Relaxed structures from a DFT study of Zn on Si's site in Si (Fd-3m); neutral

They can include metastable forms, forms that only their symmetry keeps from distorting, and reference structures, such as a clean host or a free molecule. Many lattices were held, and may come from another functional.

A supercell with the defect (63 Si and 1 Zn atoms, net moment 2 μB), relaxed in r2SCAN:
64
Lattice="0 0 10.8796 0 -10.8796 0 10.8796 0 0" pbc="T T T"
Zn 0.68 -10.198 0.681
Si 6.12 -10.199 0.68
Si 3.4 -7.479 0.674
Si 8.839 -7.479 0.686
Si 0.68 -4.76 0.68
Si 6.12 -4.759 0.68
Si 3.4 -2.04 0.686
Si 8.839 -2.04 0.675
Si 4.756 -8.842 2.037
Si 2.037 -6.124 2.037
Si 7.475 -6.115 2.041
Si 4.764 -3.404 2.041
Si 10.202 -3.396 2.038
Si 7.484 -0.677 2.038
Si 10.181 -8.82 2.059
Si 2.059 -0.698 2.059
Si 3.4 -10.205 3.401
Si 8.839 -10.194 3.401
Si 0.674 -7.479 3.401
Si 6.119 -7.482 3.397
Si 3.397 -4.76 3.397
Si 8.843 -4.759 3.397
Si 0.686 -2.04 3.401
Si 6.12 -2.037 3.397
Si 2.037 -8.842 4.756
Si 7.475 -8.838 4.764
Si 4.758 -6.121 4.759
Si 10.199 -6.115 4.765
Si 2.041 -3.404 4.764
Si 7.481 -3.398 4.759
Si 4.764 -0.681 4.764
Si 10.202 -0.677 4.756
Si 0.68 -10.199 6.12
Si 6.12 -10.199 6.12
Si 3.397 -7.482 6.12
Si 8.843 -7.482 6.12
Si 0.68 -4.759 6.12
Si 6.12 -4.76 6.12
Si 3.397 -2.037 6.12
Si 8.843 -2.037 6.12
Si 4.764 -8.838 7.476
Si 10.202 -8.842 7.484
Si 2.041 -6.115 7.476
Si 7.481 -6.121 7.482
Si 4.759 -3.398 7.481
Si 10.199 -3.404 7.476
Si 2.037 -0.677 7.484
Si 7.476 -0.681 7.476
Si 3.4 -10.194 8.839
Si 8.839 -10.205 8.84
Si 0.686 -7.479 8.839
Si 6.12 -7.482 8.843
Si 3.397 -4.759 8.843
Si 8.843 -4.76 8.843
Si 0.674 -2.04 8.84
Si 6.12 -2.037 8.843
Si 2.059 -8.821 10.181
Si 7.484 -8.842 10.203
Si 4.764 -6.115 10.199
Si 10.202 -6.124 10.203
Si 2.037 -3.396 10.203
Si 7.476 -3.404 10.199
Si 4.756 -0.677 10.203
Si 10.182 -0.698 10.182

A supercell with the defect (215 Si and 1 Zn atoms, net moment 2 μB), relaxed in r2SCAN:
216
Lattice="0 0 16.3194 0 -16.3194 0 16.3194 0 0" pbc="T T T"
Zn 0.646 -15.605 0.714
Si 6.119 -15.642 0.677
Si 11.563 -15.638 0.682
Si 3.388 -12.929 0.679
Si 8.841 -12.92 0.681
Si 14.267 -12.907 0.714
Si 0.678 -10.203 0.682
Si 6.12 -10.2 0.683
Si 11.549 -10.189 0.684
Si 3.4 -7.481 0.679
Si 8.839 -7.479 0.683
Si 14.28 -7.481 0.681
Si 0.682 -4.759 0.678
Si 6.129 -4.769 0.677
Si 11.56 -4.76 0.683
Si 3.415 -2.055 0.678
Si 8.841 -2.04 0.679
Si 14.289 -2.028 0.679
Si 4.758 -14.282 2.037
Si 10.202 -14.277 2.042
Si 2.026 -11.572 2.044
Si 7.48 -11.56 2.041
Si 12.902 -11.542 2.042
Si 4.756 -8.842 2.04
Si 10.193 -8.833 2.041
Si 15.637 -8.842 2.042
Si 2.039 -6.121 2.039
Si 7.482 -6.122 2.04
Si 12.92 -6.12 2.041
Si 4.775 -3.415 2.036
Si 10.202 -3.396 2.041
Si 15.642 -3.398 2.037
Si 2.073 -0.713 2.026
Si 7.481 -0.679 2.039
Si 12.932 -0.666 2.044
Si 15.624 -14.264 2.056
Si 3.388 -15.641 3.39
Si 8.841 -15.639 3.399
Si 14.267 -15.606 3.413
Si 0.646 -12.907 3.413
Si 6.118 -12.921 3.398
Si 11.557 -12.915 3.405
Si 3.394 -10.206 3.396
Si 8.838 -10.198 3.401
Si 14.275 -10.197 3.404
Si 0.679 -7.481 3.399
Si 6.118 -7.48 3.399
Si 11.558 -7.478 3.401
Si 3.399 -4.758 3.395
Si 8.84 -4.758 3.399
Si 14.281 -4.758 3.398
Si 0.681 -2.028 3.39
Si 6.118 -2.039 3.395
Si 11.566 -2.034 3.396
Si 2.026 -14.276 4.748
Si 15.636 -0.666 4.748
Si 7.48 -14.279 4.759
Si 12.902 -14.278 4.777
Si 4.755 -11.562 4.757
Si 10.196 -11.557 4.762
Si 15.638 -11.542 4.777
Si 2.037 -8.842 4.76
Si 7.477 -8.839 4.76
Si 12.917 -8.836 4.762
Si 4.758 -6.12 4.759
Si 10.199 -6.117 4.76
Si 15.639 -6.12 4.759
Si 2.039 -3.4 4.758
Si 7.48 -3.398 4.759
Si 12.922 -3.395 4.757
Si 4.759 -0.679 4.758
Si 10.202 -0.677 4.76
Si 0.678 -15.638 6.116
Si 6.12 -15.636 6.119
Si 11.549 -15.635 6.131
Si 3.394 -12.923 6.114
Si 8.838 -12.918 6.121
Si 14.275 -12.915 6.122
Si 0.676 -10.189 6.13
Si 6.117 -10.201 6.118
Si 11.558 -10.198 6.121
Si 3.398 -7.481 6.117
Si 8.839 -7.479 6.119
Si 14.278 -7.478 6.122
Si 0.677 -4.761 6.119
Si 6.118 -4.758 6.117
Si 11.561 -4.757 6.118
Si 3.397 -2.037 6.117
Si 8.841 -2.038 6.117
Si 14.283 -2.034 6.114
Si 4.756 -14.279 7.477
Si 10.193 -14.278 7.486
Si 15.637 -14.277 7.477
Si 2.037 -11.56 7.477
Si 7.477 -11.559 7.48
Si 12.917 -11.557 7.483
Si 4.758 -8.841 7.479
Si 10.199 -8.839 7.481
Si 15.638 -8.833 7.486
Si 2.042 -6.121 7.479
Si 7.479 -6.119 7.479
Si 12.919 -6.117 7.48
Si 4.76 -3.4 7.477
Si 10.201 -3.398 7.479
Si 15.639 -3.396 7.477
Si 2.037 -0.677 7.478
Si 7.481 -0.682 7.479
Si 12.92 -0.677 7.477
Si 3.4 -15.641 8.839
Si 8.839 -15.637 8.841
Si 14.28 -15.639 8.838
Si 0.679 -12.92 8.838
Si 6.118 -12.921 8.839
Si 11.558 -12.918 8.842
Si 3.398 -10.203 8.838
Si 8.839 -10.2 8.841
Si 14.278 -10.198 8.842
Si 0.677 -7.479 8.84
Si 6.119 -7.481 8.839
Si 11.56 -7.479 8.841
Si 3.4 -4.76 8.837
Si 8.84 -4.759 8.839
Si 14.281 -4.758 8.839
Si 0.681 -2.04 8.839
Si 6.12 -2.04 8.837
Si 11.563 -2.038 8.838
Si 2.039 -14.28 10.198
Si 7.482 -14.279 10.197
Si 12.92 -14.279 10.199
Si 4.758 -11.561 10.2
Si 10.199 -11.559 10.203
Si 15.639 -11.56 10.199
Si 2.042 -8.84 10.198
Si 7.479 -8.84 10.2
Si 12.919 -8.839 10.203
Si 4.76 -6.12 10.199
Si 10.2 -6.119 10.2
Si 15.639 -6.122 10.197
Si 2.041 -3.401 10.197
Si 7.48 -3.4 10.199
Si 12.921 -3.398 10.2
Si 4.761 -0.681 10.197
Si 10.2 -0.682 10.198
Si 15.64 -0.679 10.198
Si 0.682 -15.642 11.56
Si 6.129 -15.643 11.55
Si 11.56 -15.636 11.559
Si 3.399 -12.924 11.562
Si 8.84 -12.921 11.561
Si 14.281 -12.921 11.561
Si 0.677 -10.2 11.559
Si 6.118 -10.203 11.561
Si 11.561 -10.201 11.563
Si 3.4 -7.483 11.559
Si 8.84 -7.48 11.561
Si 14.281 -7.48 11.561
Si 0.683 -4.769 11.55
Si 6.121 -4.761 11.559
Si 11.563 -4.758 11.561
Si 3.403 -2.043 11.555
Si 8.843 -2.04 11.559
Si 14.284 -2.039 11.562
Si 4.775 -14.284 12.904
Si 10.202 -14.279 12.923
Si 15.642 -14.282 12.922
Si 2.039 -11.561 12.92
Si 7.48 -11.561 12.921
Si 12.922 -11.562 12.924
Si 4.76 -8.842 12.92
Si 10.201 -8.841 12.921
Si 15.639 -8.842 12.923
Si 2.041 -6.123 12.918
Si 7.48 -6.12 12.919
Si 12.921 -6.12 12.921
Si 4.761 -3.401 12.919
Si 10.202 -3.4 12.92
Si 15.644 -3.415 12.904
Si 2.044 -0.685 12.914
Si 7.483 -0.681 12.918
Si 12.921 -0.679 12.92
Si 3.415 -15.641 14.264
Si 8.841 -15.64 14.279
Si 14.289 -15.641 14.291
Si 0.681 -12.929 14.291
Si 6.118 -12.924 14.281
Si 11.566 -12.923 14.286
Si 3.397 -10.203 14.283
Si 8.841 -10.203 14.281
Si 14.283 -10.205 14.286
Si 0.681 -7.481 14.279
Si 6.12 -7.483 14.279
Si 11.563 -7.481 14.281
Si 3.402 -4.764 14.277
Si 8.843 -4.76 14.279
Si 14.284 -4.758 14.281
Si 0.681 -2.055 14.264
Si 6.124 -2.043 14.277
Si 11.563 -2.037 14.283
Si 2.073 -14.293 15.606
Si 7.481 -14.28 15.641
Si 4.759 -11.561 15.64
Si 10.202 -11.56 15.642
Si 2.037 -8.841 15.642
Si 7.481 -8.84 15.638
Si 12.92 -8.842 15.642
Si 4.761 -6.123 15.638
Si 10.2 -6.121 15.638
Si 15.64 -6.121 15.641
Si 2.044 -3.405 15.635
Si 7.483 -3.401 15.639
Si 12.921 -3.399 15.64
Si 4.765 -0.685 15.635
Si 10.201 -0.677 15.642
Si 15.653 -0.713 15.606
Si 12.932 -14.275 15.653
Si 15.636 -11.572 15.653

A supercell with the defect (63 Si and 1 Zn atoms, net moment 2 μB), relaxed in HSE06 with r2SCAN's correction to the forces for the k-mesh:
64
Lattice="0 0 10.8634 0 -10.8634 0 10.8634 0 0" pbc="T T T"
Zn 0.672 -10.176 0.687
Si 6.113 -10.185 0.678
Si 3.398 -7.467 0.677
Si 8.821 -7.463 0.686
Si 0.68 -4.755 0.678
Si 6.111 -4.753 0.677
Si 3.405 -2.047 0.676
Si 8.825 -2.04 0.677
Si 4.75 -8.827 2.036
Si 2.031 -6.113 2.037
Si 7.46 -6.102 2.041
Si 4.758 -3.4 2.04
Si 10.185 -3.392 2.036
Si 7.47 -0.673 2.038
Si 10.148 -8.79 2.073
Si 2.075 -0.718 2.069
Si 3.398 -10.186 3.396
Si 8.821 -10.178 3.4
Si 0.672 -7.463 3.4
Si 6.11 -7.471 3.392
Si 3.393 -4.755 3.39
Si 8.829 -4.752 3.392
Si 0.681 -2.04 3.396
Si 6.113 -2.035 3.39
Si 2.031 -8.826 4.751
Si 7.46 -8.822 4.762
Si 4.749 -6.11 4.754
Si 10.18 -6.102 4.762
Si 2.037 -3.398 4.757
Si 7.468 -3.391 4.754
Si 4.756 -0.679 4.757
Si 10.184 -0.673 4.751
Si 0.68 -10.185 6.109
Si 6.111 -10.186 6.11
Si 3.393 -7.473 6.108
Si 8.829 -7.471 6.111
Si 0.681 -4.753 6.11
Si 6.112 -4.754 6.109
Si 3.395 -2.037 6.108
Si 8.831 -2.035 6.109
Si 4.758 -8.823 7.463
Si 10.185 -8.827 7.472
Si 2.037 -6.106 7.465
Si 7.468 -6.11 7.472
Si 4.751 -3.393 7.471
Si 10.181 -3.4 7.463
Si 2.034 -0.677 7.469
Si 7.464 -0.679 7.465
Si 3.405 -10.187 8.817
Si 8.825 -10.186 8.823
Si 0.681 -7.467 8.823
Si 6.113 -7.473 8.828
Si 3.395 -4.756 8.827
Si 8.831 -4.755 8.828
Si 0.681 -2.047 8.817
Si 6.114 -2.037 8.827
Si 2.076 -8.795 10.146
Si 10.153 -0.717 10.146
Si 7.471 -8.826 10.19
Si 4.756 -6.106 10.185
Si 10.184 -6.113 10.19
Si 2.034 -3.395 10.187
Si 7.464 -3.398 10.185
Si 4.753 -0.677 10.187

A supercell with the defect (63 Si and 1 Zn atoms, net moment 2 μB), relaxed in PBEsol with r2SCAN's correction to the forces for the k-mesh:
64
Lattice="0 0 10.8716 0 -10.8716 0 10.8716 0 0" pbc="T T T"
Zn 0.693 -10.203 0.667
Si 6.115 -10.193 0.678
Si 3.401 -7.472 0.667
Si 8.838 -7.48 0.681
Si 0.681 -4.756 0.678
Si 6.117 -4.758 0.68
Si 3.391 -2.032 0.694
Si 8.832 -2.041 0.667
Si 4.749 -8.836 2.035
Si 10.186 -8.827 2.045
Si 2.038 -6.119 2.034
Si 7.473 -6.114 2.037
Si 4.759 -3.4 2.039
Si 10.195 -3.39 2.036
Si 7.478 -0.679 2.034
Si 2.04 -0.681 2.056
Si 3.4 -10.205 3.399
Si 8.838 -10.191 3.392
Si 0.678 -7.48 3.392
Si 6.117 -7.48 3.391
Si 3.395 -4.757 3.394
Si 8.839 -4.759 3.391
Si 0.692 -2.041 3.399
Si 6.115 -2.037 3.395
Si 2.038 -8.837 4.752
Si 7.473 -8.834 4.757
Si 4.756 -6.118 4.754
Si 10.193 -6.114 4.757
Si 2.039 -3.402 4.765
Si 7.477 -3.397 4.754
Si 4.761 -0.68 4.765
Si 10.196 -0.679 4.752
Si 0.681 -10.193 6.115
Si 6.117 -10.192 6.114
Si 3.395 -7.477 6.115
Si 8.839 -7.48 6.113
Si 0.679 -4.758 6.113
Si 6.115 -4.757 6.115
Si 3.392 -2.034 6.119
Si 8.836 -2.037 6.115
Si 4.759 -8.833 7.471
Si 10.195 -8.836 7.482
Si 2.039 -6.107 7.47
Si 7.477 -6.118 7.474
Si 4.753 -3.394 7.477
Si 10.192 -3.4 7.472
Si 2.032 -0.674 7.486
Si 7.466 -0.68 7.47
Si 3.391 -10.177 8.839
Si 8.832 -10.205 8.83
Si 0.692 -7.472 8.83
Si 6.116 -7.477 8.835
Si 3.392 -4.752 8.838
Si 8.836 -4.757 8.835
Si 0.665 -2.032 8.84
Si 6.111 -2.033 8.838
Si 2.04 -8.815 10.19
Si 7.478 -8.837 10.193
Si 4.761 -6.107 10.191
Si 10.196 -6.119 10.193
Si 2.033 -3.385 10.198
Si 7.466 -3.402 10.191
Si 4.744 -0.674 10.198
Si 10.175 -0.681 10.191
